Computed properties of Ti3Cr2N5 (C2/m)

The starting structure is that of TiN (Fm-3m), with 2/5 of the Ti replaced by Cr in one ordered arrangement.

We optimised the atoms and lattice with plane-wave PBEsol in Quantum ESPRESSO, keeping the symmetry. For comparison we relaxed it with the machine-learned potential MACE-MPA-0.

Computing times, on virtual CPUs of a shared server
Method | k-points | One run
PBEsol (Quantum ESPRESSO) | 8×8×7 | 2.7 min on 16 CPUs
r2SCAN (VASP) | 8×8×7 | not given
MACE-MPA-0 | n/a | under 1 s on 1 CPU
One run is the wall time to compute the 10-atom cell from scratch, at fixed geometry with those k-points, plus any analysis of its bands, orbitals and charges, which differs between methods.

The density of states is a broadened average over interpolated bands, and can be 20% or more from the value at the Fermi level itself. The spins were started parallel, and another order may lie lower.

The crystal is monoclinic (C2/m). Its primitive cell in POSCAR format:
Ti3Cr2N5
1.0
3.3077 -3.2668 -2.0843
3.3077 -3.2668 2.0843
-6.5743 0 0
N Ti Cr
5 3 2
Direct
0.1032 0.1032 0.9008
0.696 0.696 0.2944
0.304 0.304 0.7056
0.8968 0.8968 0.0992
0.5 0.5 0.5
0.201 0.201 0.2942
0.799 0.799 0.7058
0 0 0.5
0.3996 0.3996 0.0992
0.6004 0.6004 0.9008

Property | PBEsol | MACE-MPA-0
Formation energy (eV/atom) | −1.406 | −1.253
Spin moment per atom (μB) | 0.39 | n/a
Volume per atom (Å³) | 8.95 | 9.01
Bulk modulus (GPa) | n/a | 236
Density of states at E_F (states/eV per atom) | 0.39 | n/a

It has no band gap in PBEsol, and the states at the Fermi level are mainly Ti d and Cr d.

At 0 K, MACE-MPA-0 finds no imaginary vibration in a supercell of 80 atoms.